Relaxed structures: CuAlF6

The Al and Cu atoms of CuAlF6 were arranged in different patterns on the sites that they share. All patterns used one cell of 24 atoms with 6 of these sites, and the atoms and the lattice relaxed.

CuAlF6 (P3), spin-polarized, relaxed in PBEsol (VASP) (doubtful):
{"group": "P3", "cell": {"a": 4.887, "c": 12.816}, "sites": [["Al", "1b", "1/3", "2/3", 0.168], ["Al", "1c", "2/3", "1/3", 0.0062], ["Al", "1c", "2/3", "1/3", 0.5001], ["Cu", "1a", 0, 0, 0.3347], ["Cu", "1a", 0, 0, 0.8406], ["Cu", "1b", "1/3", "2/3", 0.6646], ["F", "3d", 0.0001, 0.5977, 0.087], ["F", "3d", 0.054, 0.341, 0.2489], ["F", "3d", 0.0716, 0.738, 0.7527], ["F", "3d", 0.3422, 0.2914, 0.4195], ["F", "3d", 0.3436, 0.0547, 0.9246], ["F", "3d", 0.3846, 0.0113, 0.5813]]}

CuAlF6 (P-3), spin-polarized, relaxed in PBEsol (VASP) (doubtful):
{"group": "P-3", "cell": {"a": 4.89, "c": 12.817}, "sites": [["Al", "1b", 0, 0, 0.5], ["Al", "2d", "1/3", "2/3", 0.6625], ["Cu", "1a", 0, 0, 0], ["Cu", "2d", "1/3", "2/3", 0.1717], ["F", "6g", 0.0085, 0.3873, 0.7435], ["F", "6g", 0.0484, 0.3342, 0.0853], ["F", "6g", 0.0739, 0.7397, 0.5809]]}
